Crystal record: Pt4BiSb7 (R3)

This crystal was modelled from PtBi2 (P31m) by relaxing it anew from a structure of space group Pa-3, then replacing 87.5% of the Bi by Sb in an ordered pattern.

How was it computed?
Structure relaxed by r2SCAN in our DFT code. Relaxed separately: PBE (our DFT code) and the machine-learned potential PET-OMat-S.

Computing times, on virtual CPUs of a shared Intel Xeon (Granite Rapids) server
Method | k-points | One run
r2SCAN (our DFT code) | 5×5×5 | 3.1 min on 2 CPUs
r2SCAN (VASP) | 5×5×5 | not given
PBE (our DFT code) | 5×5×5 | 4.7 min on 1 CPU
SCAN (VASP) | 5×5×5 | not given
PET-OMat-S | n/a | under 1 s on 1 CPU
One run is the wall time to compute the 12-atom cell from scratch, at fixed geometry with those k-points, plus any analysis of its bands, orbitals and charges, which differs between methods.

The density of states is a broadened average over interpolated bands, and can be 20% or more from the value at the Fermi level itself.

Where are the atoms?
The crystal is trigonal, R3 (No. 146, hexagonal axes), with a = 9.288 Å, c = 11.217 Å. Its sites are Pt 9b (0.3400, 0.1700, 0.1676), 3a (0, 0, 0.4990); Sb 9b (0.0813, 0.4162, 0.0419), 3a (0, 0, 0.8720), 9b (0.3324, 0.4167, 0.2910); Bi 3a (0, 0, 0.1275).

What does the calculation predict?
Formation energy (eV/atom): r2SCAN gives −0.487, PBE gives −0.428, PET-OMat-S gives −0.416
Volume per atom (Å³): r2SCAN gives 23.28, PBE gives 23.83, PET-OMat-S gives 23.78
Bulk modulus (GPa): PET-OMat-S gives 101
Density of states within 0.4 eV of E_F (states/eV per atom): r2SCAN gives 0.17, PBE gives 0.23

It has no band gap in r2SCAN, and the states at the Fermi level are mainly Sb p and Pt d.

What is known of its stability?
At 0 K, PET-OMat-S finds no imaginary vibration at the zone centre. Its r2SCAN energy of mixing from PtBi2 and PtSb2 in the Pa-3 structure is +7 meV/atom.